Relaxed structures: Fe3Pd13

One point defect at a time was put into Fe3Pd13: Pd vacancy (site 4 of 7); Pd vacancy (site 5 of 7). The perfect cell has 32 atoms. Its lattice was held, and the atoms relaxed.

A neutral Pd vacancy (site 4 of 7) in Fe3Pd13 (Amm2), 32-atom cell, spin-polarized, relaxed in r2SCAN:
31
Lattice="0 -7.6601 0 7.6831 0 0 0 0 7.9194" pbc="T T T"
Fe 7.682 0 0.034
Pd 3.807 -5.756 1.826
Fe 1.991 -3.83 1.782
Fe 5.678 -3.83 1.784
Pd 3.807 -1.904 1.826
Pd 5.828 0 1.842
Pd 0.015 -5.6 1.887
Pd 0.015 -2.06 1.887
Pd 1.883 -5.655 3.803
Pd 5.816 -5.704 3.811
Pd 3.864 -3.83 3.767
Pd 1.883 -2.005 3.803
Pd 5.816 -1.956 3.811
Pd 0.088 0 3.758
Pd 3.795 0 3.808
Fe 7.678 -3.83 3.972
Fe 2.012 0 5.735
Fe 5.659 0 5.706
Pd 3.834 -5.762 5.789
Pd 1.837 -3.83 5.816
Pd 5.849 -3.83 5.8
Pd 3.834 -1.898 5.789
Pd 0.007 -5.962 5.855
Pd 0.007 -1.698 5.855
Pd 3.847 0 7.747
Pd 1.865 -5.874 7.813
Pd 5.804 -5.8 7.773
Pd 0.019 -3.83 7.807
Pd 3.818 -3.83 7.806
Pd 5.804 -1.86 7.773
Pd 1.865 -1.786 7.813

A neutral Pd vacancy (site 4 of 7) in Fe3Pd13 (Amm2), 32-atom cell, spin-polarized, relaxed in PBEsol:
31
Lattice="0 -7.6049 0 7.6608 0 0 0 0 7.7797" pbc="T T T"
Fe 0 0 0.016
Pd 3.801 -5.714 1.797
Pd 0.015 -5.59 1.848
Fe 1.968 -3.802 1.756
Fe 5.687 -3.802 1.756
Pd 0.015 -2.015 1.848
Pd 3.801 -1.891 1.797
Pd 5.798 0 1.807
Pd 5.792 -5.664 3.743
Pd 1.885 -5.639 3.733
Pd 3.842 -3.802 3.703
Pd 1.885 -1.966 3.733
Pd 5.792 -1.941 3.743
Pd 0.072 0 3.709
Pd 3.793 0 3.751
Fe 0 -3.802 3.884
Fe 1.982 0 5.641
Fe 5.67 0 5.617
Pd 0.008 -5.876 5.741
Pd 3.824 -5.72 5.69
Pd 1.846 -3.802 5.707
Pd 5.817 -3.802 5.697
Pd 3.824 -1.885 5.69
Pd 0.008 -1.729 5.741
Pd 5.781 -5.75 7.635
Pd 5.781 -1.855 7.635
Pd 3.83 0 7.613
Pd 1.868 -5.816 7.674
Pd 0.016 -3.802 7.675
Pd 3.81 -3.802 7.674
Pd 1.868 -1.789 7.674

A neutral Pd vacancy (site 5 of 7) in Fe3Pd13 (Amm2), 32-atom cell, spin-polarized, relaxed in r2SCAN:
31
Lattice="0 -7.6601 0 7.6831 0 0 0 0 7.9194" pbc="T T T"
Fe 0 -7.617 0.016
Pd 3.842 -5.732 1.831
Fe 2.01 -3.825 1.78
Fe 5.673 -3.825 1.78
Pd 3.842 -1.938 1.798
Pd 0 -5.558 1.912
Pd 0 -2.104 1.896
Pd 1.822 -0.02 1.85
Pd 5.861 -0.02 1.85
Pd 1.864 -5.703 3.829
Pd 5.819 -5.703 3.829
Pd 3.842 -3.833 3.778
Pd 1.861 -1.992 3.838
Pd 5.823 -1.992 3.838
Pd 3.842 -0.012 3.821
Pd 0 -0.084 3.944
Fe 0 -3.811 3.978
Fe 2.011 -0.003 5.732
Fe 5.672 -0.003 5.732
Pd 3.842 -5.755 5.791
Pd 1.798 -3.81 5.797
Pd 5.885 -3.81 5.797
Pd 3.842 -1.912 5.774
Pd 0 -5.947 5.897
Pd 1.773 -1.783 7.644
Pd 5.91 -1.783 7.644
Pd 3.842 -0.03 7.738
Pd 1.901 -5.796 7.788
Pd 5.782 -5.796 7.788
Pd 0 -3.832 7.798
Pd 3.842 -3.792 7.773

A neutral Pd vacancy (site 5 of 7) in Fe3Pd13 (Amm2), 32-atom cell, spin-polarized, relaxed in PBEsol:
31
Lattice="0 -7.6049 0 7.6608 0 0 0 0 7.7797" pbc="T T T"
Pd 3.83 -5.693 1.799
Fe 1.982 -3.796 1.753
Fe 5.679 -3.796 1.753
Pd 3.83 -1.921 1.774
Pd 1.829 -0.019 1.815
Pd 5.831 -0.019 1.815
Pd 0 -5.555 1.868
Pd 0 -2.057 1.856
Pd 3.83 -3.804 3.715
Pd 1.868 -5.666 3.755
Pd 5.793 -5.666 3.755
Pd 1.858 -1.967 3.77
Pd 5.802 -1.967 3.77
Pd 3.83 -0.012 3.76
Fe 0 -3.788 3.885
Pd 0 -0.079 3.876
Fe 1.986 -7.604 5.64
Fe 5.675 -7.604 5.64
Pd 3.83 -5.716 5.69
Pd 1.808 -3.781 5.693
Pd 5.852 -3.781 5.693
Pd 3.83 -1.897 5.681
Pd 0 -5.859 5.77
Pd 1.791 -1.798 7.533
Pd 5.87 -1.798 7.533
Pd 1.893 -5.751 7.645
Pd 5.768 -5.751 7.645
Pd 3.83 -3.775 7.645
Pd 3.83 -0.023 7.605
Pd 0 -3.803 7.663
Fe 0 -7.577 7.771
